Relaxed structures: SnPb3Se2Te2

In SnPb3Se2Te2, every Sn atom was replaced by Mn, Cu or Pt. Each began in the structure of SnPb3Se2Te2, and the atoms and the lattice relaxed within its symmetry.

SnPb3Se2Te2 (Pm), relaxed in r2SCAN:
{"group": "Pm", "cell": {"a": 4.6, "b": 4.461, "c": 12.698, "beta": 91.71}, "sites": [["Pb", "1a", 0.2604, 0, 0.3752], ["Pb", "1b", 0.7379, 0.5, 0.1106], ["Pb", "1b", 0.8087, 0.5, 0.6299], ["Se", "1a", 0.2433, 0, 0.6374], ["Se", "1b", 0.6821, 0.5, 0.8747], ["Sn", "1a", 0.291, 0, 0.8617], ["Te", "1a", 0.2284, 0, 0.1286], ["Te", "1b", 0.7481, 0.5, 0.3818]]}

SnPb3Se2Te2 (Pm), relaxed in PBEsol:
{"group": "Pm", "cell": {"a": 4.484, "b": 4.416, "c": 12.454, "beta": 90.41}, "sites": [["Pb", "1a", 0.2533, 0, 0.3823], ["Pb", "1b", 0.7464, 0.5, 0.1149], ["Pb", "1b", 0.7833, 0.5, 0.6314], ["Se", "1a", 0.2429, 0, 0.6317], ["Se", "1b", 0.7049, 0.5, 0.873], ["Sn", "1a", 0.2873, 0, 0.867], ["Te", "1a", 0.2381, 0, 0.1238], ["Te", "1b", 0.7437, 0.5, 0.3758]]}

MnPb3Se2Te2 (Pm), spin-polarized, not the ground state, relaxed in PBEsol:
{"group": "Pm", "cell": {"a": 4.543, "b": 4.408, "c": 12.01, "beta": 90.82}, "sites": [["Mn", "1a", 0.369, 0, 0.8631], ["Pb", "1a", 0.2396, 0, 0.3742], ["Pb", "1b", 0.7425, 0.5, 0.1134], ["Pb", "1b", 0.8035, 0.5, 0.6443], ["Se", "1a", 0.2404, 0, 0.6546], ["Se", "1b", 0.6433, 0.5, 0.8752], ["Te", "1a", 0.2283, 0, 0.0965], ["Te", "1b", 0.7333, 0.5, 0.3787]]}

CuPb3Se2Te2 (Pm), relaxed in PBEsol:
{"group": "Pm", "cell": {"a": 4.537, "b": 4.42, "c": 11.638, "beta": 91.29}, "sites": [["Cu", "1a", 0.3789, 0, 0.864], ["Pb", "1a", 0.2357, 0, 0.3851], ["Pb", "1b", 0.7499, 0.5, 0.1093], ["Pb", "1b", 0.843, 0.5, 0.6504], ["Se", "1a", 0.2736, 0, 0.6491], ["Se", "1b", 0.5659, 0.5, 0.8718], ["Te", "1a", 0.2273, 0, 0.0882], ["Te", "1b", 0.7256, 0.5, 0.3821]]}

PtPb3Se2Te2 (Pm), relaxed in PBEsol:
{"group": "Pm", "cell": {"a": 4.441, "b": 4.623, "c": 11.457, "beta": 96.22}, "sites": [["Pb", "1a", 0.73, 0, 0.61], ["Pb", "1b", 0.1316, 0.5, 0.3222], ["Pb", "1b", 0.289, 0.5, 0.8896], ["Pt", "1a", 0.7103, 0, 0.151], ["Se", "1a", 0.5684, 0, 0.3556], ["Se", "1b", 0.5351, 0.5, 0.1346], ["Te", "1a", 0.8129, 0, 0.9283], ["Te", "1b", 0.2229, 0.5, 0.6088]]}
